Computed properties of Hf4Te3SeH4I4 (R3m)

Hf4Te3SeH4I4 was modelled from HfTeHI (R3m) by replacing 25% of the Te by Se in an ordered pattern.

We optimised the atoms and lattice with plane-wave HSE06+D3 in VASP, keeping the symmetry. For comparison we relaxed it with r2SCAN+D3(BJ) (our DFT code).

Computing times, on virtual CPUs of a shared AMD EPYC server
Method | k-points | One run
HSE06+D3 (VASP) | 2×2×2 | not given
r2SCAN+D3(BJ) (our DFT code) | 5×5×5 | 3.3 min on 2 CPUs
SCAN+rVV10 (VASP) | 5×5×5 | not given
r2SCAN+D3(BJ)+SOC (our DFT code) | 5×5×5 | 4.2 min on 4 CPUs
PBE0-1/3 (our DFT code) | 3×3×3 | 2.6 min on 2 CPUs
G0W0@PBEsol (VASP) | 2×2×2 | not given
evGW0@r2SCAN (VASP) | 2×2×2 | not given
One run is the wall time to compute the 16-atom cell from scratch, at fixed geometry with those k-points, plus any analysis of its bands, orbitals and charges, which differs between methods. Semilocal runs correct the energies, forces and stresses of HSE06+D3 (VASP) for a coarse k-mesh, and a single run's time leaves them out.

Spin-orbit coupling is left out of the properties listed below, though the crystal holds I and Te. The formation energy's elemental references include the I2 molecule. HSE06+D3 (VASP): In tests on layered crystals, this functional mostly had a layer's own lattice within 1%, but put the layers 2 to 3% too far apart. The HSE06+D3 k-mesh is coarse, which can put its gap about 0.05 eV off.

Property | Method and value
Band gap (eV) | HSE06+D3 gives 2.10, r2SCAN+D3(BJ) gives 1.73
Formation energy (eV/atom) | r2SCAN+D3(BJ) gives −1.010
Volume per atom (Å³) | HSE06+D3 gives 22.01, r2SCAN+D3(BJ) gives 22.23
Harmonic-mean electron mass (m_e) | r2SCAN+D3(BJ) gives 0.573

In HSE06+D3 the gap is indirect. The self-consistent evGW0@r2SCAN in the program VASP gives a band gap of 2.46 eV. PBE0-1/3 typically makes a semiconductor's gap 1.1 eV too wide. The hybrid PBE0-1/3 in our DFT code disagrees on the band gap, giving 3.16 eV.

At 0 K, rVV10 in our DFT code finds no imaginary vibration at the zone centre.

The crystal is trigonal (R3m). Its primitive cell in extended XYZ format, in Å:
16
Lattice="0 0 -7.3889 6.399 0 -3.6945 2.133 -7.4467 3.6945" pbc="T T T"
H 7.474 -7.375 -1.862
H 4.25 -7.375 0
H 7.474 -7.375 -5.527
H 4.266 -7.413 -3.694
Se 4.266 -1.669 -3.694
Te 1.066 -1.922 -1.849
Te 4.268 -1.922 -7.389
Te 1.066 -1.922 -5.54
I 3.205 -5.411 -5.533
I 6.399 -5.386 -7.389
I 3.205 -5.411 -1.856
I 6.389 -5.411 -3.694
Hf 6.375 -0.03 -3.694
Hf 3.212 -0.03 -1.868
Hf 6.399 -0.016 -7.389
Hf 3.212 -0.03 -5.521